Computed properties of TiPt3S4Se4 (P2/m)

This crystal was built from SnPt3S4Se4 (P2/m; itself made from PtSe2 by substitution) by replacing Sn by Zr, then replacing Zr by Ti.

We optimised the atoms and lattice with plane-wave rVV10 in the DFT code, keeping the symmetry. We then ran r2SCAN+rVV10 on the result.

Computing times, on virtual CPUs of a shared Intel Xeon (Granite Rapids) server
Method | k-points | One run
rVV10 | 5×9×3 | 3.1 min on 1 CPU
r2SCAN+rVV10 | 5×9×3 | 3.4 min on 1 CPU
One run is the wall time to compute the 12-atom cell from scratch, at fixed geometry with those k-points, plus any analysis of its bands, orbitals and charges, which differs between methods.

A machine-learned potential finds that this structure, once disturbed, distorts and gains at least 16 meV per atom. Spin-orbit coupling is left out of the properties listed below, though the crystal holds Pt. The formation energy's elemental references include the S8 molecule. The geometry comes from the rVV10 functional, which tends to make lattice constants too large, by up to about 3%.

The crystal is monoclinic (P2/m). Its primitive cell in extended XYZ format, in Å:
12
Lattice="6.2581 0 -0.0411 0 -3.6573 0 0.0592 0 -10.9672" pbc="T T T"
S 5.242 -1.829 -6.758
S 1.075 -1.829 -4.25
S 2.116 0 -6.737
S 4.201 0 -4.271
Se 1.095 -1.829 -9.446
Se 5.222 -1.829 -1.563
Se 4.211 0 -9.503
Se 2.106 0 -1.505
Ti 0 0 0
Pt 0.03 0 -5.484
Pt 3.129 -1.829 -0.021
Pt 3.159 -1.829 -5.504

Ti has 6 Se at 2.59 Å.

Band gap (eV): rVV10 gives 0.00, r2SCAN+rVV10 gives 0.12
Formation energy (eV/atom): rVV10 gives −0.553
Volume per atom (Å³): rVV10 gives 20.92

It has no band gap in rVV10. The tight-binding model GFN1-xTB has no result, as it relaxes the parent to another structure.